Relaxed structures: Ti2Pt2GeSi

Biaxial strain was applied to Ti2Pt2GeSi in the (11-20) plane. Positive strain is tensile. Indices refer to the conventional cell of the ordered crystal (R3m). On the cubic axes of the simpler crystal in which Si and Ge aren't told apart, (11-20) is of the type {110}. The atoms and the rest of the lattice relaxed, so that the only stress is the imposed one.

Ti2Pt2GeSi (R3m), relaxed in PBEsol:
{"group": "R3m", "cell": {"a": 4.156, "c": 20.384}, "sites": [["Ge", "3a", 0, 0, 0.2496], ["Pt", "3a", 0, 0, 0.1232], ["Pt", "3a", 0, 0, 0.627], ["Si", "3a", 0, 0, 0.7502], ["Ti", "3a", 0, 0, 0.0003], ["Ti", "3a", 0, 0, 0.4997]]}

Ti2Pt2GeSi (R3m), -1% biaxial strain in the (11-20) plane, relaxed in PBEsol:
{"group": "Cm", "cell": {"a": 7.127, "b": 4.192, "c": 7.134, "beta": 109.45}, "sites": [["Ge", "2a", 0.2484, 0, 0.7499], ["Pt", "2a", 0.1231, 0, 0.3697], ["Pt", "2a", 0.127, 0.5, 0.881], ["Si", "2a", 0.2493, 0.5, 0.2516], ["Ti", "2a", 0.0009, 0.5, 0.4983], ["Ti", "2a", 0.0014, 0, 0.9996]]}

Ti2Pt2GeSi (R3m), +1% biaxial strain in the (11-20) plane, relaxed in PBEsol:
{"group": "Cm", "cell": {"a": 7.271, "b": 4.12, "c": 7.278, "beta": 109.45}, "sites": [["Ge", "2a", 0.2508, 0, 0.7476], ["Pt", "2a", 0.1232, 0, 0.3693], ["Pt", "2a", 0.1271, 0.5, 0.8813], ["Si", "2a", 0.2511, 0.5, 0.2495], ["Ti", "2a", 0.4986, 0, 0.5002], ["Ti", "2a", 0.4991, 0.5, 0.0021]]}

Ti2Pt2GeSi (R3m), +2% biaxial strain in the (11-20) plane, relaxed in PBEsol:
{"group": "Cm", "cell": {"a": 7.343, "b": 4.083, "c": 7.35, "beta": 109.45}, "sites": [["Ge", "2a", 0.252, 0, 0.7464], ["Pt", "2a", 0.1233, 0, 0.3691], ["Pt", "2a", 0.1272, 0.5, 0.8815], ["Si", "2a", 0.2521, 0.5, 0.2485], ["Ti", "2a", 0.4974, 0, 0.5012], ["Ti", "2a", 0.498, 0.5, 0.0034]]}

Ti2Pt2GeSi (R3m), +2% biaxial strain in the (11-20) plane, other dimensions held, relaxed in PBEsol:
{"group": "Cm", "cell": {"a": 7.343, "b": 4.156, "c": 7.35, "beta": 109.45}, "sites": [["Ge", "2a", 0.2509, 0, 0.7478], ["Pt", "2a", 0.1232, 0, 0.3692], ["Pt", "2a", 0.1272, 0.5, 0.8815], ["Si", "2a", 0.251, 0.5, 0.2493], ["Ti", "2a", 0.4985, 0, 0.4999], ["Ti", "2a", 0.4992, 0.5, 0.0023]]}
